Relaxed structures: MnSnSe4

Sheets with different numbers of (100) layers were taken from layered MnSnSe4, stacked as in the bulk. Indices refer to the conventional cell of the ordered crystal (P2/m). On the hexagonal axes of the simpler crystal in which Mn and Sn aren't told apart, (100) is of the type {0001}. Each sheet stands free in vacuum, and its atoms and in-plane lattice relaxed.

MnSnSe4 (P2/m), spin-polarized, relaxed in rVV10:
{"group": "P2/m", "cell": {"a": 6.269, "b": 3.749, "c": 6.63, "beta": 108.71}, "sites": [["Mn", "1a", 0, 0, 0], ["Se", "2m", 0.2573, 0, 0.7759], ["Se", "2n", 0.2415, 0.5, 0.2163], ["Sn", "1f", 0, 0.5, 0.5]]}

A sheet of MnSnSe4 (P2/m), 1 layer, spin-polarized, relaxed in r2SCAN+rVV10:
6
Lattice="6.4085 0 0 0 3.6961 0 0 0 16.0555" pbc="T T F"
Se 4.4 0 6.507
Se 0.931 1.848 6.591
Mn 0 0 8.028
Sn 3.204 1.848 8.028
Se 2.009 0 9.549
Se 5.478 1.848 9.464

A sheet of MnSnSe4 (P2/m), 1 layer, spin-polarized, relaxed in rVV10:
6
Lattice="6.5861 0 0 0 3.6882 0 0 0 16.0555" pbc="T T F"
Se 4.617 0 6.471
Se 0.957 1.844 6.571
Mn 0 0 8.028
Sn 3.293 1.844 8.028
Se 5.629 1.844 9.484
Se 1.969 0 9.584

A sheet of MnSnSe4 (P2/m), 2 layers, spin-polarized, relaxed in r2SCAN+rVV10:
12
Lattice="6.4132 0 0 0 3.6999 0 0 0 21.9933" pbc="T T F"
Se 4.338 0 6.4
Se 0.858 1.85 6.49
Mn 6.345 0 7.928
Sn 3.141 1.85 7.915
Se 1.949 0 9.437
Se 5.411 1.85 9.366
Se 6.41 0 12.556
Se 2.948 1.85 12.628
Mn 2.014 0 14.066
Sn 5.218 1.85 14.078
Se 1.087 1.85 15.504
Se 4.02 0 15.594

A sheet of MnSnSe4 (P2/m), 2 layers, spin-polarized, relaxed in rVV10:
12
Lattice="6.5921 0 0 0 3.7026 0 0 0 21.9933" pbc="T T F"
Se 4.565 0 6.385
Se 0.883 1.851 6.496
Sn 3.239 1.851 7.927
Mn 6.529 0 7.957
Se 5.566 1.851 9.407
Se 1.929 0 9.486
Se 0.071 0 12.508
Se 3.026 1.851 12.586
Mn 2.062 0 14.037
Sn 5.353 1.851 14.066
Se 1.117 1.851 15.497
Se 4.027 0 15.609

A sheet of MnSnSe4 (P2/m), 3 layers, spin-polarized, relaxed in r2SCAN+rVV10:
18
Lattice="6.4145 0 0 0 3.7031 0 0 0 27.9312" pbc="T T F"
Se 4.32 0 6.31
Se 0.839 1.852 6.4
Mn 6.327 0 7.837
Sn 3.122 1.852 7.825
Se 1.931 0 9.347
Se 5.393 1.852 9.274
Se 6.347 0 12.449
Se 2.876 1.852 12.526
Mn 1.946 0 13.966
Sn 5.153 1.852 13.966
Se 1.016 1.852 15.405
Se 3.96 0 15.482
Se 1.961 0 18.585
Se 4.913 1.852 18.657
Mn 3.979 0 20.094
Sn 0.769 1.852 20.106
Se 3.053 1.852 21.531
Se 5.987 0 21.621

A sheet of MnSnSe4 (P2/m), 3 layers, spin-polarized, relaxed in rVV10:
18
Lattice="6.6029 0 0 0 3.7296 0 0 0 27.9312" pbc="T T F"
Se 4.547 0 6.417
Se 0.852 1.865 6.534
Sn 3.221 1.865 7.946
Mn 6.515 0 7.987
Se 5.555 1.865 9.425
Se 1.921 0 9.499
Se 0.008 0 12.431
Se 2.951 1.865 12.523
Mn 2.003 0 13.966
Sn 5.305 1.865 13.966
Se 1.055 1.865 15.408
Se 3.999 0 15.501
Se 2.085 0 18.432
Se 5.054 1.865 18.506
Mn 4.094 0 19.944
Sn 0.785 1.865 19.986
Se 3.154 1.865 21.398
Se 6.062 0 21.514
